Relaxed structures: EuH2

The crystal structure of EuH2 was changed from Pnma to fluorite or rutile. The composition was held, and the atoms and the lattice relaxed within each structure's symmetry.

EuH2 (Fm-3m), spin-polarized, relaxed in PBEsol (VASP):
{"group": "Fm-3m", "cell": {"a": 5.472}, "sites": [["Eu", "4a", 0, 0, 0], ["H", "8c", 0.25, 0.25, 0.25]]}

EuH2 (P42/mnm), spin-polarized, unstable to distortion according to a learned potential, relaxed in PBEsol (VASP):
{"group": "P4_2/mnm", "cell": {"a": 4.978, "c": 3.896}, "sites": [["Eu", "2a", 0, 0, 0], ["H", "4f", 0.1773, 0.8227, 0.5]]}
